Pb2Ge8Se3STe6 (Cm)

Pb2Ge8Se3STe6 was modelled from SnGe4S2Te3 (Cm; itself made from GeTe by substitution) by replacing Sn by Pb, then replacing 75% of the S by Se in an ordered pattern.

Method
Structure relaxed by r2SCAN in the program VASP. Also run on that structure: the hybrid HSE06 (VASP). Relaxed separately: PBEsol (GPAW).

Computing times, on virtual CPUs of a shared Intel Xeon server
Method | k-points | One run
r2SCAN (VASP) | 5×3×5 | not given
r2SCAN (GPAW) | 5×3×5 | 52 min on 8 CPUs
PBEsol (GPAW) | 5×3×5 | 11 min on 8 CPUs
HSE06 (VASP) | 3×2×3 | not given
One run is the wall time to compute the 20-atom cell from scratch, at fixed geometry with those k-points, plus any analysis of its bands, orbitals and charges, which differs between methods.

Spin-orbit coupling is left out of the properties listed below, though the crystal holds Pb and Te. The formation energy's elemental references include the S8 molecule.

Structure
Monoclinic, Cm (No. 8), with a = 34.177 Å, b = 4.148 Å, c = 7.796 Å, β = 97.0°
S 2a (0.5460, 0, 0.908)
Se 2a (0.0471, 0, 0.386), 2a (0.6357, 0, 0.596), 2a (0.1360, 0, 0.085)
Ge 2a (0.5060, 0, 0.480), 2a (0.0077, 0, 0.987), 2a (0.5928, 0, 0.168), 2a (0.0934, 0, 0.678), 2a (0.8039, 0, 0.593), 2a (0.3040, 0, 0.090), 2a (0.9049, 0, 0.286), 2a (0.4057, 0, 0.784)
Pb 2a (0.6930, 0, 0.911), 2a (0.1924, 0, 0.406)
Te 2a (0.7504, 0, 0.291), 2a (0.2507, 0, 0.788), 2a (0.8516, 0, 0.985), 2a (0.3515, 0, 0.485), 2a (0.9536, 0, 0.684), 2a (0.4526, 0, 0.183)

Stability
At 0 K, the machine-learned potential PET-OMAD-S finds it unstable against strain.

Properties
Band gap (eV): r2SCAN gives 0.60, HSE06 gives 0.79, PBEsol gives 0.36
Formation energy (eV/atom): r2SCAN gives −0.165, PBEsol gives −0.201
Volume per atom (Å³): r2SCAN gives 27.42, PBEsol gives 25.41
Harmonic-mean electron mass (m_e): r2SCAN gives 0.279

In r2SCAN the gap is indirect; the valence edge is mainly Te p and Ge s.